V4W2MnFe (Pmm2)

This crystal was derived from V2MoMn (Pmma) by replacing 50% of the Mn by Fe in an ordered pattern, then replacing Mo by W.

PBEsol: plane-wave DFT, gave the structure
SevenNet-0: machine-learned potential, relaxed for itself

Computing times, on virtual CPUs of a shared Intel Xeon server
Method | k-points | One run
PBEsol | 8×12×4 | 87 s on 4 CPUs
r2SCAN | 8×12×4 | 3.1 min on 4 CPUs
SevenNet-0 | n/a | under 1 s on 1 CPU
One run is the wall time to compute the 8-atom cell from scratch, at fixed geometry with those k-points, plus any analysis of its bands, orbitals and charges, which differs between methods.

The formation energy's elemental references include antiferromagnetic fcc Mn. The density of states is a broadened average over interpolated bands, and can be 20% or more from the value at the Fermi level itself. The spins were started parallel, and another order may lie lower. The k-mesh alone can make changes of about 3% in the density of states, so its trend here is hardly resolved.

Property | Method and value
Formation energy (eV/atom) | PBEsol gives −0.131, SevenNet-0 gives −0.179
Spin moment per atom (μB) | PBEsol gives 0.02
Volume per atom (Å³) | PBEsol gives 12.86, SevenNet-0 gives 13.25
Bulk modulus (GPa) | SevenNet-0 gives 221
Density of states within 0.4 eV of E_F (states/eV per atom) | PBEsol gives 0.75

It has no band gap in PBEsol, and the states at the Fermi level are mainly V d and Fe d. The hybrid HSE06 in a DFT program has no result, as its electronic state failed the program's own checks. The hybrid HISS in a DFT program has no result, as its electronic state failed the program's own checks.

At 0 K, SevenNet-0 finds no imaginary vibration in a supercell of 64 atoms.

The crystal is orthorhombic (Pmm2). Its primitive cell in POSCAR format:
V4W2MnFe
1.0
4.1878 0 0
0 2.9588 0
0 0 8.3048
V Fe Mn W
4 1 1 2
Direct
0.75 0 0.1134
0.25 0 0.8885
0.75 0 0.6332
0.25 0 0.3657
0.75 0.5 0.8819
0.25 0.5 0.1162
0.75 0.5 0.368
0.25 0.5 0.6331